Relaxed structures: ScMnRuSi2

In ScMnRuSi2, a fraction x of the Sc atoms was replaced by Lu. Every composition used one cell of 10 atoms with 2 of these sites, and the atoms and the lattice relaxed.

ScMnRuSi2 (I-4m2), spin-polarized, relaxed in PBEsol:
{"group": "I-4m2", "cell": {"a": 3.859, "c": 10.03}, "sites": [["Mn", "2d", 0, 0.5, 0.75], ["Ru", "2c", 0, 0.5, 0.25], ["Sc", "2a", 0, 0, 0], ["Si", "4e", 0, 0, 0.3835]]}

ScMnRuSi2 (started in I-4m2), spin-polarized, relaxed in HSE06:
{"group": "F222", "cell": {"a": 5.48, "b": 5.483, "c": 10.281}, "sites": [["Mn", "4d", 0.25, 0.25, 0.75], ["Ru", "4c", 0.25, 0.25, 0.25], ["Sc", "4a", 0, 0, 0], ["Si", "8g", 0, 0, 0.3862]]}

LuScMn2Ru2Si4 (C222), spin-polarized, relaxed in PBEsol:
{"group": "C222", "cell": {"a": 5.496, "b": 10.038, "c": 5.497}, "sites": [["Lu", "2a", 0, 0, 0], ["Mn", "4k", 0.25, 0.25, 0.2515], ["Ru", "4k", 0.25, 0.25, 0.7486], ["Sc", "2c", 0, 0.5, 0.5], ["Si", "4g", 0, 0.382, 0], ["Si", "4h", 0, 0.1173, 0.5]]}

LuScMn2Ru2Si4 (C222), spin-polarized, relaxed in HSE06:
{"group": "C222", "cell": {"a": 5.527, "b": 10.297, "c": 5.53}, "sites": [["Lu", "2a", 0, 0, 0], ["Mn", "4k", 0.25, 0.25, 0.2516], ["Ru", "4k", 0.25, 0.25, 0.7488], ["Sc", "2c", 0, 0.5, 0.5], ["Si", "4g", 0, 0.3847, 0], ["Si", "4h", 0, 0.1146, 0.5]]}

LuMnRuSi2 (I-4m2), spin-polarized, relaxed in r2SCAN:
{"group": "I-4m2", "cell": {"a": 3.933, "c": 10.204}, "sites": [["Lu", "2a", 0, 0, 0], ["Mn", "2c", 0, 0.5, 0.25], ["Ru", "2d", 0, 0.5, 0.75], ["Si", "4e", 0, 0, 0.3828]]}

LuMnRuSi2 (I-4m2), spin-polarized, relaxed in PBEsol:
{"group": "I-4m2", "cell": {"a": 3.913, "c": 10.047}, "sites": [["Lu", "2a", 0, 0, 0], ["Mn", "2d", 0, 0.5, 0.75], ["Ru", "2c", 0, 0.5, 0.25], ["Si", "4e", 0, 0, 0.3813]]}

LuMnRuSi2 (started in I-4m2), spin-polarized, relaxed in HSE06:
{"group": "F222", "cell": {"a": 5.571, "b": 5.573, "c": 10.318}, "sites": [["Lu", "4a", 0, 0, 0], ["Mn", "4d", 0.25, 0.25, 0.75], ["Ru", "4c", 0.25, 0.25, 0.25], ["Si", "8g", 0, 0, 0.3839]]}
